Relaxed structures: AgCuAl3

Films of AgCuAl3 with (110) faces were cut to different thicknesses. Each has the bulk's composition, and bare surfaces. The in-plane lattice was held at the bulk's, and all atoms relaxed.

AgCuAl3 (I4mm), relaxed in r2SCAN+D4:
{"group": "I4mm", "cell": {"a": 2.783, "c": 19.246}, "sites": [["Ag", "2a", 0, 0, 0.3951], ["Al", "2a", 0, 0, 0.0045], ["Al", "2a", 0, 0, 0.6123], ["Al", "2a", 0, 0, 0.7873], ["Cu", "2a", 0, 0, 0.2009]]}

The (110) surface of AgCuAl3 (I4mm), 4.0 Å film, relaxed in r2SCAN:
10
Lattice="9.872 0.0162 0 -0.7972 3.8703 0 0 0 14.9777" pbc="T T F"
Ag 2.006 0.413 6.508
Al 9.32 1.92 6.546
Al 3.661 2.771 6.526
Al 6.926 3.444 6.457
Cu 5.709 1.176 6.626
Cu 5.31 3.111 8.352
Al 8.921 3.855 8.432
Al 4.06 0.836 8.452
Al 7.325 1.509 8.521
Ag 1.608 2.348 8.469

The (110) surface of AgCuAl3 (I4mm), 4.0 Å film, relaxed in PBEsol:
10
Lattice="9.8026 -0.0001 0 -0.798 3.8742 0 0 0 14.9777" pbc="T T F"
Ag 1.984 0.409 6.5
Al 9.318 1.919 6.526
Al 3.575 2.756 6.507
Al 6.894 3.439 6.456
Cu 5.641 1.162 6.659
Cu 5.242 3.099 8.319
Al 3.974 0.819 8.471
Al 7.293 1.502 8.521
Ag 1.585 2.346 8.478
Al 8.919 3.856 8.451

The (110) surface of AgCuAl3 (I4mm), 4.0 Å film, relaxed in r2SCAN+D4:
10
Lattice="9.822 0.0139 0 -0.7941 3.855 0 0 0 14.9777" pbc="T T F"
Ag 1.999 0.412 6.497
Al 9.283 1.912 6.537
Al 3.635 2.758 6.512
Al 6.894 3.429 6.459
Cu 5.671 1.168 6.625
Cu 5.273 3.096 8.353
Al 8.886 3.84 8.44
Al 4.032 0.831 8.465
Al 7.291 1.502 8.519
Ag 1.602 2.339 8.481

The (110) surface of AgCuAl3 (I4mm), 5.9 Å film, relaxed in r2SCAN:
15
Lattice="9.872 0.0162 0 -0.7972 3.8703 0 0 0 16.9555" pbc="T T F"
Al 9.288 1.913 6.433
Ag 2.094 0.431 6.488
Al 3.705 2.781 6.479
Al 6.922 3.443 6.453
Cu 5.69 1.172 6.678
Al 3.98 0.82 8.478
Al 7.394 1.523 8.478
Ag 1.456 2.317 8.478
Cu 5.297 3.108 8.478
Al 8.944 3.86 8.478
Cu 5.69 1.172 10.278
Ag 2.094 0.431 10.467
Al 9.288 1.913 10.523
Al 3.705 2.781 10.476
Al 6.922 3.443 10.502

The (110) surface of AgCuAl3 (I4mm), 5.9 Å film, relaxed in PBEsol:
15
Lattice="9.8026 -0.0001 0 -0.798 3.8742 0 0 0 16.9555" pbc="T T F"
Al 9.312 1.918 6.402
Al 6.847 3.43 6.422
Ag 2.029 0.418 6.473
Al 3.636 2.768 6.452
Cu 5.619 1.157 6.697
Al 3.905 0.804 8.478
Al 7.364 1.517 8.478
Ag 1.51 2.33 8.478
Cu 5.24 3.099 8.478
Al 8.935 3.86 8.478
Cu 5.619 1.157 10.258
Ag 2.029 0.418 10.483
Al 3.636 2.768 10.503
Al 6.847 3.43 10.533
Al 9.312 1.918 10.554

The (110) surface of AgCuAl3 (I4mm), 5.9 Å film, relaxed in r2SCAN+D4:
15
Lattice="9.822 0.0139 0 -0.7941 3.855 0 0 0 16.9555" pbc="T T F"
Al 9.254 1.906 6.43
Ag 2.062 0.425 6.477
Al 3.682 2.768 6.47
Al 6.889 3.428 6.454
Cu 5.657 1.165 6.681
Al 3.949 0.814 8.478
Al 7.366 1.517 8.478
Ag 1.469 2.312 8.478
Cu 5.267 3.094 8.478
Al 8.907 3.844 8.478
Cu 5.657 1.165 10.274
Ag 2.062 0.425 10.478
Al 9.254 1.906 10.526
Al 3.682 2.768 10.485
Al 6.889 3.428 10.501

The (110) surface of AgCuAl3 (I4mm), 7.9 Å film, relaxed in r2SCAN:
20
Lattice="9.872 0.0162 0 -0.7972 3.8703 0 0 0 18.9332" pbc="T T F"
Ag 2.123 0.437 6.447
Al 9.305 1.917 6.42
Al 3.724 2.784 6.471
Al 6.873 3.433 6.491
Cu 5.678 1.17 6.758
Ag 1.511 2.329 8.446
Al 9.001 3.871 8.419
Al 3.941 0.812 8.502
Al 7.418 1.528 8.496
Cu 5.273 3.103 8.561
Cu 5.672 1.168 10.372
Al 3.543 2.747 10.432
Al 7.019 3.463 10.437
Ag 1.91 0.393 10.487
Al 9.4 1.936 10.514
Cu 5.279 3.105 12.175
Al 7.272 1.498 12.442
Al 4.122 0.849 12.462
Ag 1.725 2.373 12.486
Al 8.906 3.852 12.514

The (110) surface of AgCuAl3 (I4mm), 7.9 Å film, relaxed in PBEsol:
20
Lattice="9.8026 -0.0001 0 -0.798 3.8742 0 0 0 18.9332" pbc="T T F"
Al 9.341 1.924 6.405
Ag 2.061 0.425 6.458
Al 3.638 2.769 6.461
Al 6.81 3.422 6.47
Cu 5.611 1.156 6.755
Al 8.979 3.869 8.423
Al 3.89 0.801 8.498
Al 7.358 1.516 8.49
Ag 1.524 2.333 8.456
Cu 5.214 3.093 8.559
Cu 5.613 1.156 10.374
Al 3.491 2.738 10.436
Al 6.959 3.453 10.443
Ag 1.923 0.396 10.477
Al 9.378 1.932 10.51
Cu 5.212 3.093 12.178
Al 4.037 0.832 12.473
Al 7.209 1.485 12.464
Ag 1.662 2.362 12.475
Al 8.942 3.861 12.528

The (110) surface of AgCuAl3 (I4mm), 7.9 Å film, relaxed in r2SCAN+D4:
20
Lattice="9.822 0.0139 0 -0.7941 3.855 0 0 0 18.9332" pbc="T T F"
Ag 2.095 0.432 6.446
Al 9.265 1.909 6.411
Al 3.7 2.771 6.471
Al 6.84 3.418 6.486
Cu 5.649 1.164 6.758
Al 8.954 3.854 8.419
Al 3.92 0.808 8.501
Al 7.386 1.521 8.495
Ag 1.507 2.32 8.45
Cu 5.247 3.09 8.564
Cu 5.644 1.163 10.369
Al 3.523 2.735 10.432
Al 6.989 3.449 10.438
Ag 1.904 0.392 10.483
Al 9.352 1.926 10.514
Cu 5.252 3.091 12.175
Al 7.237 1.491 12.448
Al 4.097 0.844 12.462
Ag 1.698 2.359 12.487
Al 8.868 3.836 12.522
